Relaxed structures: TaSi3C4

In TaSi3C4, one Si atom in 12 (site 2 of 3) was replaced by Ga or In. All runs used one cell of 32 atoms, in which the atoms and the lattice relaxed.

Ga substituting for Si (site 2 of 3) in TaSi3C4 (P3m1), 1 in 12, relaxed in PBE (VASP):
{"group": "P3m1", "cell": {"a": 6.374, "c": 10.601}, "sites": [["C", "1a", 0, 0, 0.7472], ["C", "1b", "1/3", "2/3", 0.018], ["C", "1b", "1/3", "2/3", 0.4932], ["C", "1c", "2/3", "1/3", 0.2536], ["C", "3d", 0.0023, 0.5011, 0.7283], ["C", "3d", 0.1665, 0.333, 0.2567], ["C", "3d", 0.3334, 0.1667, 0.0187], ["C", "3d", 0.3473, 0.1736, 0.4921], ["Ga", "1a", 0, 0, 0.5473], ["Si", "1b", "1/3", "2/3", 0.3117], ["Si", "1c", "2/3", "1/3", 0.0734], ["Si", "3d", 0.1667, 0.3334, 0.0744], ["Si", "3d", 0.3357, 0.1679, 0.3127], ["Si", "3d", 0.5018, 0.0037, 0.5465], ["Ta", "1b", "1/3", "2/3", 0.8121], ["Ta", "3d", 0.3386, 0.1693, 0.8158]]}

In substituting for Si (site 2 of 3) in TaSi3C4 (P3m1), 1 in 12, relaxed in PBE (VASP):
{"group": "P3m1", "cell": {"a": 6.41, "c": 10.664}, "sites": [["C", "1a", 0, 0, 0.7669], ["C", "1b", "1/3", "2/3", 0.0164], ["C", "1b", "1/3", "2/3", 0.4912], ["C", "1c", "2/3", "1/3", 0.251], ["C", "3d", 0.0032, 0.5016, 0.7266], ["C", "3d", 0.1666, 0.3332, 0.2558], ["C", "3d", 0.3341, 0.1671, 0.0197], ["C", "3d", 0.3608, 0.1804, 0.4876], ["In", "1a", 0, 0, 0.5565], ["Si", "1b", "1/3", "2/3", 0.3108], ["Si", "1c", "2/3", "1/3", 0.0732], ["Si", "3d", 0.1669, 0.3338, 0.0745], ["Si", "3d", 0.3375, 0.1687, 0.3108], ["Si", "3d", 0.5027, 0.0053, 0.5445], ["Ta", "1b", "1/3", "2/3", 0.8095], ["Ta", "3d", 0.3465, 0.1732, 0.8193]]}
